Relaxed structures: In4GaNAs4

One point defect at a time was put into In4GaNAs4: In-on-As antisite; In vacancy. The perfect cell has 30 atoms. Its lattice was held, and the atoms relaxed.

A neutral In-on-As antisite in In4GaNAs4 (I-4), 30-atom cell, relaxed in r2SCAN:
30
Lattice="0 9.126 0 9.126 0 0 4.563 -4.563 -8.7146" pbc="T T T"
As 10.958 3.701 -8.619
As 7.319 -3.607 -8.543
In 7.616 0.752 -7.615
In 10.786 -0.809 -7.522
Ga 9.139 4.579 -7.222
In 5.176 -2.935 -7.082
In 3.735 2.858 -7.01
As 10.019 -2.709 -5.881
As 8.259 2.714 -5.931
In 6.396 -0.825 -5.761
N 4.524 4.518 -5.822
As 11.826 0.825 -5.707
In 6.204 3.746 -4.643
In 2.91 5.334 -4.582
Ga 4.374 -0.129 -4.203
In 8.448 -1.527 -4.056
In 9.901 1.669 -4.109
As 5.408 1.772 -3.058
As 7.342 5.454 -2.931
As 3.579 7.212 -2.851
N 9.194 0.065 -2.796
As 1.837 3.687 -2.82
In 7.44 0.791 -1.703
In 1.637 -0.732 -1.523
Ga 9.145 4.611 -1.485
In 3.807 2.921 -1.256
In 5.466 6.226 -1.284
As 8.21 2.767 -0.19
N 4.682 4.572 -0.119
As 0.876 6.381 -0.035

A neutral In-on-As antisite in In4GaNAs4 (I-4), 30-atom cell, relaxed in PBEsol:
30
Lattice="0 9.0947 0 9.0947 0 0 4.5474 -4.5474 -8.6916" pbc="T T T"
As 10.927 3.691 -8.596
As 7.293 -3.578 -8.509
In 7.592 0.751 -7.601
In 10.749 -0.806 -7.512
Ga 9.11 4.563 -7.199
In 5.153 -2.928 -7.048
In 3.722 2.846 -6.984
As 9.992 -2.694 -5.864
As 8.228 2.697 -5.916
N 4.51 4.498 -5.802
In 6.378 -0.813 -5.744
As 11.766 0.823 -5.698
In 6.183 3.728 -4.632
In 2.902 5.312 -4.569
Ga 4.345 -0.138 -4.209
In 8.426 -1.532 -4.05
In 9.857 1.661 -4.094
As 5.386 1.758 -3.06
As 7.316 5.432 -2.931
N 9.156 0.06 -2.791
As 1.834 3.671 -2.815
As 3.56 7.18 -2.834
In 7.412 0.787 -1.703
In 1.629 -0.713 -1.513
Ga 9.119 4.605 -1.48
In 3.801 2.911 -1.257
In 5.453 6.208 -1.281
As 8.191 2.757 -0.188
N 4.667 4.557 -0.124
As 0.878 6.368 -0.027

A neutral In vacancy in In4GaNAs4 (I-4), 30-atom cell, relaxed in r2SCAN (doubtful: the result may have an error that comes from the set-up or the analysis):
29
Lattice="0 9.126 0 9.126 0 0 4.563 -4.563 -8.7146" pbc="T T T"
As 7.283 -3.682 -8.647
As 5.681 1.797 -8.55
As 10.961 3.679 -8.621
In 10.772 -0.817 -7.513
Ga 9.047 4.467 -7.271
In 5.411 -2.847 -6.954
In 3.828 2.933 -7.033
As 8.036 2.562 -6.028
As 9.963 -2.791 -5.913
As 6.413 -0.623 -5.845
N 4.575 4.602 -5.768
As 11.836 0.876 -5.729
In 2.895 5.357 -4.577
In 6.221 3.776 -4.543
Ga 4.561 -0.033 -4.378
In 8.256 -1.581 -4.211
In 9.818 1.626 -4.197
As 5.388 1.81 -2.987
As 3.65 7.299 -2.962
N 9.088 -0.007 -2.907
As 1.783 3.662 -2.846
As 7.382 5.492 -2.801
In 7.457 0.821 -1.677
In 1.56 -0.836 -1.628
Ga 9.222 4.632 -1.34
In 3.749 2.958 -1.2
In 5.346 6.193 -1.214
N 4.793 4.459 -0.177
As 8.316 2.735 -0.061

A neutral In vacancy in In4GaNAs4 (I-4), 30-atom cell, relaxed in PBEsol (doubtful: the result may have an error that comes from the set-up or the analysis):
29
Lattice="0 9.0947 0 9.0947 0 0 4.5474 -4.5474 -8.6916" pbc="T T T"
As 7.249 -3.684 -8.625
As 10.931 3.663 -8.587
As 5.753 1.763 -8.452
In 10.727 -0.816 -7.485
Ga 8.997 4.414 -7.236
In 3.848 2.93 -7.021
In 5.397 -2.818 -6.934
As 7.958 2.46 -6.05
As 9.915 -2.795 -5.895
As 6.416 -0.536 -5.894
N 4.573 4.602 -5.75
As 11.789 0.886 -5.716
In 2.888 5.335 -4.566
In 6.221 3.766 -4.539
Ga 4.557 -0.034 -4.384
In 8.204 -1.558 -4.219
In 9.763 1.618 -4.187
As 5.366 1.811 -2.979
As 3.636 7.278 -2.954
N 9.049 -0.015 -2.892
As 1.769 3.646 -2.841
As 7.357 5.484 -2.8
In 7.427 0.819 -1.67
In 1.535 8.237 -1.616
Ga 9.201 4.652 -1.323
In 3.731 2.946 -1.196
In 5.326 6.169 -1.21
N 4.757 4.449 -0.161
As 8.288 2.741 -0.059
